Crystal record: TiAuGeSi (P4/nmm)

This crystal was derived from HfCuGeSi (P4/nmm) by replacing Cu by Au, then replacing Hf by Ti.

We optimised the atoms and lattice with plane-wave r2SCAN in VASP, keeping the symmetry. For comparison we relaxed it with PBEsol (VASP), the machine-learned potential PET-MAD-S 1.6 and revTPSS (VASP).

Computing times, on virtual CPUs of a shared Intel Xeon server
Method | k-points | One run
r2SCAN (VASP) | 10×10×5 | not given
PBEsol (VASP) | 10×10×5 | not given
revTPSS (VASP) | 10×10×5 | not given
MN15-L (VASP) | 10×10×5 | not given
PET-MAD-S 1.6 | n/a | under 1 s on 1 CPU
PBEsol+DMFT (w2dynamics) | 12×12×4 | 6.8 min on 8 CPUs
One run is the wall time to compute the 8-atom cell from scratch, at fixed geometry with those k-points, plus any analysis of its bands, orbitals and charges, which differs between methods. DMFT's k-points and times are for primitive cells, which can have fewer atoms, and one run covers its bands and all the iterations of its loop.

A machine-learned potential finds that this structure, once disturbed, distorts and gains at least 18 meV per atom. Optical values are for the mean permittivity over polarisations, from direct transitions, broadened by 0.1 eV or more, and lack excitons, local fields and phonons. They have a k-mesh of their own (16×16×8), which can leave them a few per cent off. Free electrons have Gaussian fillings of 0.2 eV here, and an assumed damping of 0.1 eV. In tests on known metals, the reflectance of orange or red light was typically 5 points off, but up to 30 in coloured ones such as copper and gold. In tests on known crystals, the index and extinction at 193 nm were typically 0.1 off, and at times 0.6. The density of states is a broadened average over interpolated bands, and can be 20% or more from the value at the Fermi level itself.

The crystal is tetragonal, P4/nmm (No. 129, origin choice 1), with a = 3.809 Å, c = 8.927 Å. Its sites are Si 2c (0, 1/2, 0.207); Au 2a (0, 0, 0); Ge 2b (0, 0, 1/2); Ti 2c (1/2, 0, 0.275).

At 0 K, PET-MAD-S 1.6 finds a vibration that is very soft or unstable.

Property | r2SCAN | PBEsol | PET-MAD-S 1.6 | revTPSS
Formation energy (eV/atom) | −0.217 | −0.332 | −0.236 | −0.357
Volume per atom (Å³) | 16.19 | 15.82 | 16.13 | 15.80
Reflectance at 589 nm (%) | 60.9 | 62.3 | n/a | 62.5
Refractive index at 589 nm | 3.51 | 3.24 | n/a | 3.24
Extinction coefficient at 193 nm | 2.37 | 2.51 | n/a | 2.54
Density of states within 0.4 eV of E_F (states/eV per atom) | 0.48 | 0.52 | n/a | 0.51

It has no band gap in r2SCAN, and the states at the Fermi level are mainly Ti d. Dynamical mean-field theory (PBEsol+DMFT in w2dynamics; U = 3.7 eV and J = 0.57 eV on Ti d) describes the paramagnet at 600 K. Such results depend on U and J. The paramagnet is a Fermi liquid. It has a mass enhancement of 1.1 and no large unscreened d moment.